Relaxed structures: Ca2RuIr3Si4

In Ca2RuIr3Si4, one Ca atom in 8 was replaced by Sr, Y or La. All runs used one cell of 40 atoms, in which the atoms and the lattice relaxed.

Ca2RuIr3Si4 (P-4m2), relaxed in r2SCAN:
{"group": "P-4m2", "cell": {"a": 4.156, "c": 9.703}, "sites": [["Ca", "2g", 0, 0.5, 0.2456], ["Ir", "1b", 0.5, 0.5, 0], ["Ir", "2g", 0, 0.5, 0.6272], ["Ru", "1a", 0, 0, 0], ["Si", "1c", 0.5, 0.5, 0.5], ["Si", "1d", 0, 0, 0.5], ["Si", "2g", 0, 0.5, 0.8791]]}

Ca2RuIr3Si4 (P-4m2), relaxed in PBEsol:
{"group": "P-4m2", "cell": {"a": 4.135, "c": 9.686}, "sites": [["Ca", "2g", 0, 0.5, 0.2454], ["Ir", "1b", 0.5, 0.5, 0], ["Ir", "2g", 0, 0.5, 0.6276], ["Ru", "1a", 0, 0, 0], ["Si", "1c", 0.5, 0.5, 0.5], ["Si", "1d", 0, 0, 0.5], ["Si", "2g", 0, 0.5, 0.8782]]}

Ca2RuIr3Si4 (P-4m2), relaxed in r2SCAN+SOC:
{"group": "P-4m2", "cell": {"a": 4.145, "c": 9.738}, "sites": [["Ca", "2g", 0, 0.5, 0.2466], ["Ir", "1b", 0.5, 0.5, 0], ["Ir", "2g", 0, 0.5, 0.6276], ["Ru", "1a", 0, 0, 0], ["Si", "1c", 0.5, 0.5, 0.5], ["Si", "1d", 0, 0, 0.5], ["Si", "2g", 0, 0.5, 0.8787]]}

Ca2RuIr3Si4 (P-4m2), relaxed in HSE06:
{"group": "P-4m2", "cell": {"a": 4.153, "c": 9.653}, "sites": [["Ca", "2g", 0, 0.5, 0.2446], ["Ir", "1b", 0.5, 0.5, 0], ["Ir", "2g", 0, 0.5, 0.6273], ["Ru", "1a", 0, 0, 0], ["Si", "1c", 0.5, 0.5, 0.5], ["Si", "1d", 0, 0, 0.5], ["Si", "2g", 0, 0.5, 0.8807]]}

Sr substituting for Ca in Ca2RuIr3Si4 (P-4m2), 1 in 8, relaxed in r2SCAN:
40
Lattice="0 8.3223 0 -8.3266 0 0 4.1633 4.1612 9.7365" pbc="T T T"
Si -6.24 4.166 1.165
Si -2.087 4.166 1.165
Si -6.24 8.317 1.165
Si -2.087 8.317 1.165
Ca -4.163 2.081 2.384
Sr 0 2.081 2.418
Ca -4.163 6.242 2.382
Ca 0 6.242 2.384
Ir -6.215 4.19 3.64
Ir -2.111 4.19 3.64
Ir -6.215 8.293 3.64
Ir -2.111 8.293 3.64
Si -6.219 2.081 4.864
Si -2.107 2.081 4.864
Si -4.163 4.154 4.9
Si 0 4.187 4.862
Si -2.074 6.242 4.902
Si 2.074 6.242 4.902
Si -4.163 8.33 4.9
Si 0 8.296 4.862
Ir -4.163 6.242 6.13
Ir 0 6.242 6.129
Ir -4.163 10.403 6.129
Ir 0 10.403 6.065
Ca -2.072 4.152 7.341
Ca 2.072 4.152 7.341
Ca -2.072 8.332 7.341
Ca 2.072 8.332 7.341
Si 0 10.403 8.538
Si -4.163 6.242 8.563
Si 0 6.242 8.563
Si -4.163 10.403 8.564
Ru -4.163 4.156 9.719
Ru 0 4.157 9.727
Ir -2.076 6.242 9.72
Ir 2.076 6.242 9.72
Ru -4.163 8.328 9.719
Ru 0 8.326 9.727
Ir -2.078 10.403 9.728
Ir 2.078 10.403 9.728

Sr substituting for Ca in Ca2RuIr3Si4 (P-4m2), 1 in 8, relaxed in PBEsol:
40
Lattice="0 8.2804 0 -8.2851 0 0 4.1425 4.1402 9.7094" pbc="T T T"
Si -6.209 4.145 1.173
Si -2.076 4.145 1.173
Si -6.209 8.276 1.173
Si -2.076 8.276 1.173
Ca -4.143 2.07 2.377
Sr 0 2.07 2.409
Ca -4.143 6.21 2.373
Ca 0 6.21 2.376
Ir -6.187 4.167 3.625
Ir -2.098 4.167 3.625
Ir -6.187 8.254 3.625
Ir -2.098 8.254 3.625
Si -6.193 2.07 4.849
Si -2.092 2.07 4.849
Si 0 4.162 4.847
Si 0 8.259 4.847
Si -4.143 4.136 4.884
Si -2.067 6.21 4.886
Si 2.067 6.21 4.886
Si -4.143 8.284 4.884
Ir -4.143 6.21 6.117
Ir 0 6.21 6.111
Ir -4.143 10.35 6.111
Ir 0 10.35 6.057
Ca -2.063 4.132 7.323
Ca 2.063 4.132 7.323
Ca -2.063 8.289 7.323
Ca 2.063 8.289 7.323
Si -4.143 6.21 8.534
Si 0 6.21 8.529
Si -4.143 10.35 8.531
Si 0 10.35 8.507
Ru -4.143 4.134 9.694
Ru 0 4.137 9.701
Ir -2.065 6.21 9.695
Ir 2.065 6.21 9.695
Ru -4.143 8.286 9.694
Ru 0 8.284 9.701
Ir -2.068 10.35 9.701
Ir 2.068 10.35 9.701

Sr substituting for Ca in Ca2RuIr3Si4 (P-4m2), 1 in 8, relaxed in r2SCAN+SOC:
40
Lattice="0 8.3031 0 -8.3069 0 0 4.1535 4.1515 9.7672" pbc="T T T"
Si -6.224 4.157 1.174
Si -2.083 4.157 1.174
Si -6.224 8.297 1.174
Si -2.083 8.297 1.174
Ca -4.153 2.076 2.401
Sr 0 2.076 2.434
Ca -4.153 6.227 2.4
Ca 0 6.227 2.401
Ir -6.202 4.179 3.648
Ir -2.105 4.179 3.648
Ir -6.202 8.275 3.648
Ir -2.105 8.275 3.648
Si -6.204 2.076 4.881
Si -2.103 2.076 4.881
Si -4.153 4.145 4.913
Si 0 4.178 4.879
Si -2.07 6.227 4.914
Si 2.07 6.227 4.914
Si -4.153 8.31 4.913
Si 0 8.277 4.879
Ir 0 10.379 6.09
Ir -4.153 6.227 6.151
Ir 0 6.227 6.151
Ir -4.153 10.379 6.152
Ca -2.069 4.143 7.354
Ca 2.069 4.143 7.354
Ca -2.069 8.311 7.354
Ca 2.069 8.311 7.354
Si -4.153 6.227 8.586
Si 0 6.227 8.585
Si -4.153 10.379 8.587
Si 0 10.379 8.56
Ru -4.153 4.146 9.752
Ru 0 4.148 9.757
Ir -2.071 6.227 9.752
Ir 2.071 6.227 9.752
Ru -4.153 8.309 9.752
Ru 0 8.307 9.757
Ir -2.073 10.379 9.758
Ir 2.073 10.379 9.758

Sr substituting for Ca in Ca2RuIr3Si4 (P-4m2), 1 in 8, relaxed in HSE06:
40
Lattice="0 8.3165 0 -8.3182 0 0 4.1591 4.1583 9.6846" pbc="T T T"
Si -6.239 4.159 1.144
Si -2.079 4.159 1.144
Si -6.239 8.316 1.144
Si -2.079 8.316 1.144
Ca -4.159 2.079 2.361
Sr 0 2.079 2.398
Ca -4.159 6.237 2.355
Ca 0 6.237 2.362
Ir -6.201 4.194 3.62
Ir -2.117 4.194 3.62
Ir -6.201 8.281 3.62
Ir -2.117 8.281 3.62
Si -6.214 2.079 4.83
Si -2.104 2.079 4.83
Si 0 4.183 4.826
Si 0 8.291 4.826
Si -4.159 4.149 4.883
Si -2.07 6.237 4.883
Si 2.07 6.237 4.883
Si -4.159 8.326 4.883
Ir 0 10.396 6.026
Ir -4.159 6.237 6.108
Ir 0 6.237 6.098
Ir -4.159 10.396 6.1
Ca -2.064 4.144 7.311
Ca 2.064 4.144 7.311
Ca -2.064 8.331 7.311
Ca 2.064 8.331 7.311
Si -4.159 6.237 8.533
Si 0 6.237 8.534
Si -4.159 10.396 8.535
Si 0 10.396 8.51
Ru -4.159 4.154 9.661
Ru 0 4.156 9.68
Ir -2.074 6.237 9.664
Ir 2.074 6.237 9.664
Ru -4.159 8.321 9.661
Ru 0 8.319 9.68
Ir -2.077 10.396 9.679
Ir 2.077 10.396 9.679

Y substituting for Ca in Ca2RuIr3Si4 (P-4m2), 1 in 8, relaxed in r2SCAN:
40
Lattice="0 8.3095 0 -8.3062 0 0 4.1531 4.1548 9.6986" pbc="T T T"
Ru -4.153 0.008 0.013
Ir -6.229 2.077 0.005
Ir -2.078 2.077 0.005
Ru -4.153 4.147 0.013
Ir -6.237 6.232 0.006
Ir -2.069 6.232 0.006
Si -6.243 4.147 1.181
Si -2.063 4.147 1.181
Si -6.243 8.317 1.181
Si -2.063 8.317 1.181
Ca -4.153 2.077 2.396
Y 0 2.077 2.397
Ca -4.153 6.232 2.373
Ca 0 6.232 2.395
Ir -6.214 4.168 3.611
Ir -2.093 4.168 3.611
Ir -6.214 8.296 3.611
Ir -2.093 8.296 3.611
Si -6.232 2.077 4.816
Si -2.074 2.077 4.816
Si 0 4.151 4.812
Si 0 8.313 4.812
Si -4.153 4.178 4.874
Si -6.206 6.232 4.871
Si -2.1 6.232 4.871
Si -4.153 8.286 4.874
Ir 0 6.232 6.064
Ir -4.153 10.387 6.07
Ir 0 10.387 6.05
Ir -4.153 6.232 6.151
Ca -2.057 4.141 7.307
Ca 2.057 4.141 7.307
Ca -2.057 8.323 7.307
Ca 2.057 8.323 7.307
Si -4.153 6.232 8.549
Si 0 6.232 8.514
Si -4.153 10.387 8.514
Si 0 10.387 8.526
Ru -4.153 4.155 9.695
Ru -4.153 8.309 9.695

Y substituting for Ca in Ca2RuIr3Si4 (P-4m2), 1 in 8, relaxed in PBEsol:
40
Lattice="0 8.2686 0 -8.2656 0 0 4.1328 4.1343 9.6738" pbc="T T T"
Ru -4.133 0.008 0.011
Ru 0 0 -0.001
Ir -6.198 2.067 0.007
Ir -2.068 2.067 0.007
Ru -4.133 4.127 0.011
Ru 0 4.134 -0.001
Ir -6.206 6.201 0.005
Ir -2.06 6.201 0.005
Si -6.211 4.128 1.185
Si -2.055 4.128 1.185
Si -6.211 8.275 1.185
Si -2.055 8.275 1.185
Ca -4.133 2.067 2.387
Y 0 2.067 2.389
Ca -4.133 6.201 2.367
Ca 0 6.201 2.385
Ir -6.186 4.145 3.598
Ir -2.08 4.145 3.598
Ir -6.186 8.258 3.598
Ir -2.08 8.258 3.598
Si -6.202 2.067 4.807
Si -2.064 2.067 4.807
Si 0 4.13 4.804
Si 0 8.273 4.804
Si -4.133 4.154 4.857
Si -6.179 6.201 4.854
Si -2.087 6.201 4.854
Si -4.133 8.249 4.857
Ir 0 10.336 6.044
Ir -4.133 6.201 6.129
Ir 0 6.201 6.053
Ir -4.133 10.336 6.058
Ca -2.05 4.123 7.292
Ca 2.05 4.123 7.292
Ca -2.05 8.28 7.292
Ca 2.05 8.28 7.292
Si -4.133 6.201 8.518
Si 0 6.201 8.483
Si -4.133 10.336 8.484
Si 0 10.336 8.494

Y substituting for Ca in Ca2RuIr3Si4 (P-4m2), 1 in 8, relaxed in r2SCAN+SOC:
40
Lattice="0 8.2938 0 -8.2913 0 0 4.1457 4.1469 9.7206" pbc="T T T"
Ru -4.146 0.009 0.01
Ir -6.217 2.073 0.007
Ir -2.074 2.073 0.007
Ru -4.146 4.138 0.01
Ir -6.227 6.22 0.005
Ir -2.065 6.22 0.005
Si -6.23 4.141 1.187
Si -2.061 4.141 1.187
Si -6.23 8.3 1.187
Si -2.061 8.3 1.187
Ca -4.146 2.073 2.409
Y 0 2.073 2.41
Ca -4.146 6.22 2.385
Ca 0 6.22 2.409
Ir -6.207 4.155 3.616
Ir -2.084 4.155 3.616
Ir -6.207 8.285 3.616
Ir -2.084 8.285 3.616
Si -6.222 2.073 4.834
Si -2.07 2.073 4.834
Si 0 4.142 4.83
Si 0 8.299 4.83
Si -4.146 4.168 4.877
Si -6.197 6.22 4.874
Si -2.094 6.22 4.874
Si -4.146 8.273 4.877
Ir 0 6.22 6.08
Ir -4.146 10.367 6.087
Ir 0 10.367 6.076
Ir -4.146 6.22 6.155
Ca -2.057 4.137 7.317
Ca 2.057 4.137 7.317
Ca -2.057 8.304 7.317
Ca 2.057 8.304 7.317
Si 0 6.22 8.529
Si -4.146 10.367 8.529
Si 0 10.367 8.546
Si -4.146 6.22 8.561
Ru 4.146 4.146 9.719
Ru 4.146 8.294 9.719

Y substituting for Ca in Ca2RuIr3Si4 (P-4m2), 1 in 8, relaxed in HSE06:
40
Lattice="0 8.3009 0 -8.2995 0 0 4.1497 4.1504 9.6466" pbc="T T T"
Ir -6.224 2.075 0.002
Ir -2.076 2.075 0.002
Ru -4.15 4.142 0.021
Ir -6.232 6.226 0.011
Ir -2.067 6.226 0.011
Ru -4.15 8.309 0.021
Si -6.247 4.138 1.162
Si -2.053 4.138 1.162
Si -6.247 8.313 1.162
Si -2.053 8.313 1.162
Ca -4.15 6.226 2.349
Ca -4.15 2.075 2.375
Y 0 2.075 2.383
Ca 0 6.226 2.374
Ir -6.194 4.177 3.589
Ir -2.106 4.177 3.589
Ir -6.194 8.274 3.589
Ir -2.106 8.274 3.589
Si -6.223 2.075 4.768
Si -2.076 2.075 4.768
Si 0 4.15 4.761
Si 0 8.302 4.761
Si -4.15 4.18 4.867
Si -6.194 6.226 4.862
Si -2.106 6.226 4.862
Si -4.15 8.271 4.867
Ir 0 6.226 6.031
Ir -4.15 10.376 6.04
Ir 0 10.376 5.99
Ir -4.15 6.226 6.153
Ca -2.041 4.125 7.274
Ca 2.041 4.125 7.274
Ca -2.041 8.326 7.274
Ca 2.041 8.326 7.274
Si -4.15 6.226 8.532
Si 0 6.226 8.485
Si -4.15 10.376 8.484
Si 0 10.376 8.489
Ru -4.15 4.152 9.635
Ru -4.15 8.3 9.635

La substituting for Ca in Ca2RuIr3Si4 (P-4m2), 1 in 8, relaxed in r2SCAN:
40
Lattice="0 8.3173 0 -8.3216 0 0 4.1608 4.1587 9.7507" pbc="T T T"
Si -6.239 4.162 1.172
Si -2.082 4.162 1.172
Si -6.239 8.314 1.172
Si -2.082 8.314 1.172
Ca -4.161 2.079 2.398
La 0 2.079 2.42
Ca -4.161 6.238 2.376
Ca 0 6.238 2.396
Ir -6.197 4.201 3.642
Ir -2.124 4.201 3.642
Ir -6.197 8.275 3.642
Ir -2.124 8.275 3.642
Si 0 4.191 4.846
Si 0 8.285 4.846
Si -6.208 2.079 4.852
Si -2.114 2.079 4.852
Si -4.161 4.164 4.929
Si -2.086 6.238 4.931
Si 2.086 6.238 4.931
Si -4.161 8.312 4.929
Ir 0 10.397 6.044
Ir 0 6.238 6.134
Ir -4.161 10.397 6.139
Ir -4.161 6.238 6.191
Ca -2.054 4.137 7.34
Ca 2.054 4.137 7.34
Ca -2.054 8.339 7.34
Ca 2.054 8.339 7.34
Si 0 10.397 8.546
Si -4.161 6.238 8.591
Si 0 6.238 8.566
Si -4.161 10.397 8.57
Ru -4.161 4.154 9.733
Ru 0 4.162 9.745
Ir -2.073 6.238 9.738
Ir 2.073 6.238 9.738
Ru -4.161 8.322 9.733
Ru 0 8.314 9.745
Ir -2.083 10.397 9.743
Ir 2.083 10.397 9.743

La substituting for Ca in Ca2RuIr3Si4 (P-4m2), 1 in 8, relaxed in PBEsol:
40
Lattice="0 8.2735 0 -8.2778 0 0 4.1389 4.1368 9.7244" pbc="T T T"
Si -6.207 4.141 1.18
Si -2.071 4.141 1.18
Si -6.207 8.27 1.18
Si -2.071 8.27 1.18
Ca -4.139 2.068 2.39
La 0 2.068 2.409
Ca -4.139 6.205 2.366
Ca 0 6.205 2.388
Ir -6.168 4.177 3.626
Ir -2.11 4.177 3.626
Ir -6.168 8.234 3.626
Ir -2.11 8.234 3.626
Si -6.18 2.068 4.836
Si -2.098 2.068 4.836
Si 0 4.164 4.83
Si 0 8.246 4.83
Si -4.139 4.145 4.914
Si -2.078 6.205 4.915
Si 2.078 6.205 4.915
Si -4.139 8.266 4.914
Ir 0 10.342 6.037
Ir 0 6.205 6.117
Ir -4.139 10.342 6.121
Ir -4.139 6.205 6.176
Ca -2.045 4.116 7.323
Ca 2.045 4.116 7.323
Ca -2.045 8.294 7.323
Ca 2.045 8.294 7.323
Si 0 6.205 8.533
Si -4.139 10.342 8.537
Si 0 10.342 8.513
Si -4.139 6.205 8.565
Ru -4.139 4.131 9.711
Ru 0 4.14 9.719
Ir -2.061 6.205 9.716
Ir 2.061 6.205 9.716
Ru -4.139 8.279 9.711
Ru 0 8.27 9.719
Ir -2.071 10.342 9.717
Ir 2.071 10.342 9.717

La substituting for Ca in Ca2RuIr3Si4 (P-4m2), 1 in 8, relaxed in r2SCAN+SOC:
40
Lattice="0 8.305 0 -8.3083 0 0 4.1542 4.1525 9.7667" pbc="T T T"
Si -6.228 4.158 1.177
Si -2.081 4.158 1.177
Si -6.228 8.3 1.177
Si -2.081 8.3 1.177
Ca -4.154 2.076 2.408
La 0 2.076 2.435
Ca -4.154 6.229 2.388
Ca 0 6.229 2.408
Ir -6.193 4.189 3.645
Ir -2.116 4.189 3.645
Ir -6.193 8.269 3.645
Ir -2.116 8.269 3.645
Si -6.198 2.076 4.866
Si -2.11 2.076 4.866
Si -4.154 4.156 4.93
Si 0 4.184 4.86
Si -2.082 6.229 4.93
Si 2.082 6.229 4.93
Si -4.154 8.301 4.93
Si 0 8.274 4.86
Ir 0 6.229 6.144
Ir 0 10.381 6.064
Ir -4.154 6.229 6.193
Ir -4.154 10.381 6.151
Ca -2.055 4.135 7.345
Ca 2.055 4.135 7.345
Ca -2.055 8.322 7.345
Ca 2.055 8.322 7.345
Si -4.154 6.229 8.6
Si 0 6.229 8.576
Si -4.154 10.381 8.581
Si 0 10.381 8.559
Ru -4.154 4.147 9.752
Ru 0 4.156 9.76
Ir -2.069 6.229 9.756
Ir 2.069 6.229 9.756
Ru -4.154 8.31 9.752
Ru 0 8.302 9.76
Ir -2.079 10.381 9.758
Ir 2.079 10.381 9.758

La substituting for Ca in Ca2RuIr3Si4 (P-4m2), 1 in 8, relaxed in HSE06:
40
Lattice="0 8.3097 0 -8.3099 0 0 4.155 4.1548 9.6992" pbc="T T T"
Ru -4.155 0.004 0.003
Ru -4.155 4.151 0.003
Si -6.24 4.152 1.153
Si -2.07 4.152 1.153
Si -6.24 8.313 1.153
Si -2.07 8.313 1.153
Ca -4.155 6.232 2.347
Ca -4.155 2.077 2.376
La 0 2.077 2.403
Ca 0 6.232 2.376
Ir -6.175 4.211 3.62
Ir -2.134 4.211 3.62
Ir -6.175 8.254 3.62
Ir -2.134 8.254 3.62
Si -6.198 2.077 4.805
Si -2.112 2.077 4.805
Si 0 4.188 4.8
Si 0 8.277 4.8
Si -4.155 4.163 4.921
Si -2.087 6.232 4.921
Si 2.087 6.232 4.921
Si -4.155 8.302 4.921
Ir 0 10.387 5.992
Ir 0 6.232 6.104
Ir -4.155 10.387 6.109
Ir -4.155 6.232 6.189
Ca -2.038 4.12 7.307
Ca 2.038 4.12 7.307
Ca -2.038 8.344 7.307
Ca 2.038 8.344 7.307
Si 0 6.232 8.539
Si -4.155 10.387 8.542
Si 0 10.387 8.518
Si -4.155 6.232 8.57
Ru -4.155 4.152 9.671
Ir -2.071 6.232 9.68
Ir 2.071 6.232 9.68
Ru -4.155 8.312 9.671
Ir -2.081 10.387 9.698
Ir 2.081 10.387 9.698
